Relaxed structures: YSc4

One point defect at a time was put into YSc4: Sc vacancy; Y-on-Sc antisite; Sc-on-Y antisite. The perfect cell has 30 atoms. Its lattice was held, and the atoms relaxed.

YSc4 (C2/m), relaxed in r2SCAN:
{"group": "C2/m", "cell": {"a": 10.544, "b": 4.779, "c": 7.456, "beta": 135.0}, "sites": [["Sc", "4i", 0.0955, 0.5, 0.7932], ["Sc", "4i", 0.1976, 0, 0.6019], ["Y", "2a", 0, 0, 0]]}

YSc4 (C2/m), relaxed in PBEsol:
{"group": "C2/m", "cell": {"a": 10.358, "b": 4.651, "c": 7.324, "beta": 135.0}, "sites": [["Sc", "4i", 0.0968, 0.5, 0.7947], ["Sc", "4i", 0.1978, 0, 0.6008], ["Y", "2a", 0, 0, 0]]}

YSc4 (C2/m), relaxed in r2SCAN+D3(BJ):
{"group": "C2/m", "cell": {"a": 10.452, "b": 4.748, "c": 7.391, "beta": 135.0}, "sites": [["Sc", "4i", 0.0956, 0.5, 0.7934], ["Sc", "4i", 0.1977, 0, 0.602], ["Y", "2a", 0, 0, 0]]}

A neutral Sc vacancy in YSc4 (C2/m), 30-atom cell, relaxed in r2SCAN:
29
Lattice="-3.7278 3.7278 7.169 -3.7278 3.7278 -7.169 -7.4556 -7.4556 0" pbc="T T T"
Y -7.498 -0.35 -5.117
Sc -4.424 1.447 -4.812
Sc -10.673 -1.352 -4.698
Sc -9.509 0.62 -2.565
Sc -6.693 2.184 -2.516
Y -11.231 -3.635 -2.384
Sc -8.193 -2.2 -2.404
Sc -5.191 -0.808 -2.374
Sc -12.655 -0.571 -2.37
Sc -2.283 0.755 -2.383
Y -7.422 -7.351 0
Sc -9.039 -4.402 0
Sc -6.164 -2.921 0
Sc -2.972 -1.535 0
Sc -10.447 -1.361 0
Y -7.419 0.041 0
Sc -4.477 1.462 0
Sc -8.632 2.98 0
Sc -5.949 4.521 0
Y -11.231 -3.635 2.384
Sc -8.193 -2.2 2.404
Sc -5.191 -0.808 2.374
Sc -12.655 -0.571 2.37
Sc -2.283 0.755 2.383
Sc -6.693 2.184 2.516
Sc -9.509 0.62 2.565
Sc -10.673 -1.352 4.698
Sc -4.424 1.447 4.812
Y -7.498 -0.35 5.117

A neutral Sc vacancy in YSc4 (C2/m), 30-atom cell, relaxed in PBEsol:
29
Lattice="-3.6622 3.6622 6.9759 -3.6622 3.6622 -6.9759 -7.3244 -7.3244 0" pbc="T T T"
Y -7.35 -0.201 -4.875
Sc -4.358 1.436 -4.678
Sc -10.403 -1.374 -4.584
Sc -9.415 0.651 -2.442
Sc -6.6 2.164 -2.408
Y -11.023 -3.611 -2.33
Sc -8.052 -2.176 -2.323
Sc -5.109 -0.773 -2.327
Sc -12.438 -0.655 -2.344
Sc -2.218 0.741 -2.319
Y -7.272 -7.247 0
Sc -8.844 -4.341 0
Sc -6.007 -2.862 0
Sc -2.909 -1.456 0
Sc -10.277 -1.396 0
Y -7.297 0.02 0
Sc -4.393 1.438 0
Sc -8.567 2.944 0
Sc -5.862 4.396 0
Y -11.023 -3.611 2.33
Sc -8.052 -2.176 2.323
Sc -5.109 -0.773 2.327
Sc -12.438 -0.655 2.344
Sc -2.218 0.741 2.319
Sc -9.415 0.651 2.442
Sc -6.6 2.164 2.408
Sc -10.403 -1.374 4.584
Sc -4.358 1.436 4.678
Y -7.35 -0.201 4.875

A neutral Sc vacancy in YSc4 (C2/m), 30-atom cell, relaxed in r2SCAN+D3(BJ):
29
Lattice="-3.6953 3.6953 7.1222 -3.6953 3.6953 -7.1222 -7.3905 -7.3905 0" pbc="T T T"
Y -7.439 -0.378 -5.098
Sc -4.388 1.434 -4.787
Sc -10.597 -1.33 -4.654
Sc -9.408 0.613 -2.547
Sc -6.622 2.157 -2.503
Y -11.126 -3.6 -2.368
Sc -8.119 -2.179 -2.396
Sc -5.142 -0.809 -2.359
Sc -2.273 0.754 -2.381
Sc -12.544 -0.535 -2.312
Y -7.386 -7.269 0
Sc -8.969 -4.363 0
Sc -6.117 -2.909 0
Sc -2.952 -1.533 0
Sc -10.34 -1.341 0
Y -7.345 0.039 0
Sc -4.436 1.448 0
Sc -8.55 2.942 0
Sc -5.893 4.487 0
Sc -12.544 -0.535 2.312
Y -11.126 -3.6 2.368
Sc -8.119 -2.179 2.396
Sc -5.142 -0.809 2.359
Sc -2.273 0.754 2.381
Sc -9.408 0.613 2.547
Sc -6.622 2.157 2.503
Sc -10.597 -1.33 4.654
Sc -4.388 1.434 4.787
Y -7.439 -0.378 5.098

A neutral Y-on-Sc antisite in YSc4 (C2/m), 30-atom cell, relaxed in r2SCAN:
30
Lattice="-3.7278 3.7278 7.169 -3.7278 3.7278 -7.169 -7.4556 -7.4556 0" pbc="T T T"
Sc -10.486 -1.474 -4.766
Y -7.446 0.033 -4.758
Sc -4.44 1.473 -4.769
Sc -8.167 -2.254 -2.401
Sc -12.666 -0.749 -2.417
Sc -5.206 -0.699 -2.383
Sc -9.689 0.712 -2.413
Sc -2.26 0.709 -2.393
Sc -6.74 2.263 -2.387
Y -3.726 3.717 -2.384
Sc -8.918 -4.444 0
Sc -5.998 -2.976 0
Sc -10.445 -1.525 0
Sc -3.026 -1.472 0
Y -7.468 0.013 0
Y -0.045 -0.025 0
Y -11.892 1.461 0
Sc -4.44 1.474 0
Sc -8.898 3.044 0
Sc -5.977 4.442 0
Sc -8.167 -2.254 2.401
Sc -12.666 -0.749 2.417
Sc -5.206 -0.699 2.383
Sc -9.689 0.712 2.413
Sc -2.26 0.709 2.393
Sc -6.74 2.263 2.387
Y -3.726 3.717 2.384
Sc -10.486 -1.474 4.766
Y -7.446 0.033 4.758
Sc -4.44 1.473 4.769

A neutral Y-on-Sc antisite in YSc4 (C2/m), 30-atom cell, relaxed in PBEsol:
30
Lattice="-3.6622 3.6622 6.9759 -3.6622 3.6622 -6.9759 -7.3244 -7.3244 0" pbc="T T T"
Sc -10.293 -1.448 -4.637
Y -7.314 0.024 -4.629
Sc -4.371 1.449 -4.642
Sc -8.033 -2.213 -2.33
Sc -12.444 -0.738 -2.348
Sc -5.112 -0.701 -2.318
Sc -9.519 0.709 -2.346
Sc -2.221 0.706 -2.327
Sc -6.61 2.221 -2.323
Y -3.661 3.655 -2.321
Sc -8.77 -4.375 0
Sc -5.889 -2.926 0
Sc -10.254 -1.489 0
Sc -2.963 -1.45 0
Y -7.328 0.009 0
Y -0.04 -0.019 0
Y -11.694 1.442 0
Sc -4.372 1.451 0
Sc -8.745 2.976 0
Sc -5.87 4.376 0
Sc -8.033 -2.213 2.33
Sc -12.444 -0.738 2.348
Sc -5.112 -0.701 2.318
Sc -9.519 0.709 2.346
Sc -2.221 0.706 2.327
Sc -6.61 2.221 2.323
Y -3.661 3.655 2.321
Sc -10.293 -1.448 4.637
Y -7.314 0.024 4.629
Sc -4.371 1.449 4.642

A neutral Y-on-Sc antisite in YSc4 (C2/m), 30-atom cell, relaxed in r2SCAN+D3(BJ):
30
Lattice="-3.6953 3.6953 7.1222 -3.6953 3.6953 -7.1222 -7.3905 -7.3905 0" pbc="T T T"
Sc -10.394 -1.463 -4.736
Y -7.379 0.032 -4.725
Sc -4.401 1.462 -4.736
Sc -8.096 -2.234 -2.384
Sc -12.556 -0.741 -2.4
Sc -5.161 -0.694 -2.366
Sc -9.604 0.706 -2.397
Sc -2.24 0.702 -2.377
Sc -6.68 2.243 -2.37
Y -3.694 3.686 -2.368
Sc -8.842 -4.406 0
Sc -5.945 -2.952 0
Sc -10.354 -1.513 0
Sc -2.999 -1.462 0
Y -7.403 0.013 0
Y -0.047 -0.024 0
Y -11.786 1.45 0
Sc -4.402 1.463 0
Sc -8.82 3.019 0
Sc -5.924 4.405 0
Sc -8.096 -2.234 2.384
Sc -12.556 -0.741 2.4
Sc -5.161 -0.694 2.366
Sc -9.604 0.706 2.397
Sc -2.24 0.702 2.377
Sc -6.68 2.243 2.37
Y -3.694 3.686 2.368
Sc -10.394 -1.463 4.736
Y -7.379 0.032 4.725
Sc -4.401 1.462 4.736

A neutral Sc-on-Y antisite in YSc4 (C2/m), 30-atom cell, relaxed in r2SCAN:
{"group": "C2/m", "cell": {"a": 10.544, "b": 14.338, "c": 10.544, "beta": 90.0}, "sites": [["Sc", "2a", 0, 0, 0], ["Sc", "4i", 0.1022, 0.5, 0.8007], ["Sc", "4i", 0.1023, 0, 0.2971], ["Sc", "4i", 0.1991, 0, 0.6033], ["Sc", "4i", 0.2031, 0.5, 0.1011], ["Sc", "8j", 0.1014, 0.1644, 0.8035], ["Sc", "8j", 0.1048, 0.3331, 0.3], ["Sc", "8j", 0.1976, 0.1649, 0.102], ["Sc", "8j", 0.1991, 0.3334, 0.6042], ["Y", "2d", 0, 0.5, 0.5], ["Y", "4g", 0, 0.3336, 0], ["Y", "4h", 0, 0.1666, 0.5]]}

A neutral Sc-on-Y antisite in YSc4 (C2/m), 30-atom cell, relaxed in PBEsol:
{"group": "C2/m", "cell": {"a": 10.358, "b": 13.952, "c": 10.358, "beta": 90.0}, "sites": [["Sc", "2a", 0, 0, 0], ["Sc", "4i", 0.1016, 0, 0.297], ["Sc", "4i", 0.102, 0.5, 0.8006], ["Sc", "4i", 0.1996, 0, 0.6023], ["Sc", "4i", 0.2031, 0.5, 0.1012], ["Sc", "8j", 0.1011, 0.1647, 0.8027], ["Sc", "8j", 0.1037, 0.333, 0.2997], ["Sc", "8j", 0.198, 0.1651, 0.1012], ["Sc", "8j", 0.1997, 0.3333, 0.6037], ["Y", "2d", 0, 0.5, 0.5], ["Y", "4g", 0, 0.3334, 0], ["Y", "4h", 0, 0.1666, 0.5]]}

A neutral Sc-on-Y antisite in YSc4 (C2/m), 30-atom cell, relaxed in r2SCAN+D3(BJ):
{"group": "C2/m", "cell": {"a": 10.452, "b": 14.244, "c": 10.452, "beta": 90.0}, "sites": [["Sc", "2a", 0, 0, 0], ["Sc", "4i", 0.102, 0.5, 0.8009], ["Sc", "4i", 0.1023, 0, 0.2972], ["Sc", "4i", 0.1991, 0, 0.603], ["Sc", "4i", 0.203, 0.5, 0.1012], ["Sc", "8j", 0.1014, 0.1644, 0.8035], ["Sc", "8j", 0.1046, 0.333, 0.3001], ["Sc", "8j", 0.1977, 0.165, 0.1019], ["Sc", "8j", 0.199, 0.3333, 0.6042], ["Y", "2d", 0, 0.5, 0.5], ["Y", "4g", 0, 0.3335, 0], ["Y", "4h", 0, 0.1667, 0.5]]}
